Trigonal KAsTe2 from first principles

KAsTe2 was derived from NaAsTe2 (R3m) by replacing Na by K.

We optimised the atoms and lattice with plane-wave r2SCAN in VASP, keeping the symmetry. We then ran the hybrid HSE06 (VASP) on the result.

Computing times, on virtual CPUs of a shared Intel Xeon server
Method | k-points | One run
r2SCAN (VASP) | 8×8×8 | 2.1 min on 1 CPU
TPSS (VASP) | 8×8×8 | 3.4 min on 1 CPU
DD-r2SCANH (VASP) | 4×4×4 | 2.7 min on 2 CPUs
HSE06 (VASP) | 4×4×4 | 3.9 min on 2 CPUs
One run is the wall time to compute the 4-atom cell from scratch, at fixed geometry with those k-points, plus any analysis of its bands, orbitals and charges, which differs between methods. One run of DD-r2SCANH (VASP) leaves out the run for its permittivity.

Spin-orbit coupling is left out of the gap, though the crystal holds Te. A mobility here is the drift mobility that phonons alone allow, with no impurities, defects or alloy disorder; a Hall mobility can be 0.6 to 2 times that. It is from the Boltzmann equation at the r2SCAN geometry, with bands fitted to a separate HSE06 run and spin–orbit coupling added. The phonons and couplings are PBEsol's, as the program for them takes no meta-GGA. The phonons are adjusted to match the speeds of sound and zone-centre vibrations of r2SCAN (VASP), and PBEsol's permittivity is lowered by a rule tuned to measured ones. In tests with r2SCAN the mobility was 0.7 to 1.2 times the highest measured one for the purest crystals (Si, Ge, GaAs and InP). Across 33 crystals this ratio was typically 1.3, as it was with PBEsol, and between 0.8 and 5 in four cases out of five. A change of under about 10% can be numerical. For holes, two kinds of valley lie so close in energy that HSE06's usual error could change the mobility greatly.

Band gap (eV): r2SCAN gives 0.91, HSE06 gives 1.13
Formation energy (eV/atom): r2SCAN gives −0.465
Volume per atom (Å³): r2SCAN gives 32.47
Electron mobility at 300 K (mean over directions), in cm²/(V s): r2SCAN gives 369

In r2SCAN the gap is indirect; the valence edge is mainly Te p; the conduction edge is mainly As p and Te s. LDA in the program GPAW disagrees on the volume per atom, giving 30.01 Å³.

At 0 K, r2SCAN finds no imaginary vibration at the zone centre.

Trigonal, R3m (No. 160, hexagonal axes), with a = 4.265 Å, c = 24.735 Å
K 3a (0, 0, 0.0002)
As 3a (0, 0, 0.1670)
Te 3a (0, 0, 0.5645), 3a (0, 0, 0.7695)